BaSrMo2O8 (Pm)

This crystal was derived from BaMoO4 (P21/m) by replacing 50% of the Ba by Sr in an ordered pattern.

We optimised the atoms and lattice with plane-wave HSE06 in our DFT code, keeping the symmetry. For comparison we relaxed it with r2SCAN (our DFT code) and the machine-learned potential PET-OMAD-S.

Computing times, on virtual CPUs of a shared Intel Xeon server
Method | k-points | One run
HSE06 (our DFT code) | 4×3×3 | 3.2 min on 1 CPU
r2SCAN (our DFT code) | 6×4×4 | 2.6 min on 1 CPU
r2SCAN+rVV10 (VASP) | 6×4×4 | not given
mBEEF (VASP) | 6×4×4 | not given
PBE0 (our DFT code) | 4×3×3 | 2.6 min on 1 CPU
HSE06+BSE (VASP) | 5×4×3 | not given
PET-OMAD-S | n/a | under 1 s on 1 CPU
One run is the wall time to compute the 12-atom cell from scratch, at fixed geometry with those k-points, plus any analysis of its bands, orbitals and charges, which differs between methods. Semilocal runs correct the energies, forces and stresses of HSE06 (our DFT code) and PBE0 (our DFT code) for a coarse k-mesh, and a single run's time leaves them out. The time of a method with +BSE in its name includes its semilocal bands and screening, but not the run whose gap it borrows.

The HSE06 k-mesh is coarse, which can put its gap about 0.05 eV off.

The crystal is monoclinic (Pm). Its primitive cell in POSCAR format:
BaSrMo2O8
1.0
4.5954 0 0.0696
0 5.855 0
-0.6912 0 7.465
O Mo Sr Ba
8 2 1 1
Direct
0.3109 0.25 0.012
0.6675 0.75 0.9896
0.7789 0.25 0.7854
0.2209 0.75 0.2286
0.2911 0.0104 0.6561
0.7184 0.9969 0.3364
0.7184 0.5031 0.3364
0.2911 0.4896 0.6561
0.4024 0.25 0.7898
0.5959 0.75 0.2135
0.1834 0.25 0.3256
0.8212 0.75 0.6707

Mo has 4 O at 1.73 to 1.78 Å.

Band gap (eV): HSE06 gives 5.65, r2SCAN gives 4.33
Formation energy (eV/atom): HSE06 gives −2.503, r2SCAN gives −2.688
Volume per atom (Å³): HSE06 gives 16.76, r2SCAN gives 16.36, PET-OMAD-S gives 16.17
Bulk modulus (GPa): PET-OMAD-S gives 43
Shear modulus (GPa): PET-OMAD-S gives 15
Debye temperature from elasticity (K): PET-OMAD-S gives 239

Excitons were added by the Bethe-Salpeter equation (HSE06+BSE, in VASP), on PBEsol bands moved rigidly to the gap of HSE06. In tests, such excitons' binding energies lay up to 35% above those of published calculations. The ions are held still. In a polar crystal their screening weakens the real binding, at times severalfold if it is well under 1 eV. The equation's k-mesh and limited bands can put its refractive index 5% off, or 10% near the absorption edge. HSE06's gap is often 1 to 3 eV too narrow in a wide-gap crystal, and about 1 eV in a thin film, which puts the excitons too low by as much, and an index up to 15% too high. In HSE06+BSE, the lowest direct exciton's binding energy is 2.35 eV, the lowest bright exciton's energy is 4.43 eV and the mean refractive index at 589 nm is 1.93. The binding energy counts from the smallest direct gap, and that exciton is dark or weak.

A sample of this composition has been made, with a cell that fits I41/a (Nogueira et al., 2013).

At 0 K, HSE06 finds no imaginary vibration at the zone centre, though PET-OMAD-S finds it unstable, with imaginary vibration in a supercell of 48 atoms (down to 76i cm⁻¹). Its HSE06 energy of mixing from BaMoO4 and SrMoO4 in the P21/m structure is +10 meV/atom.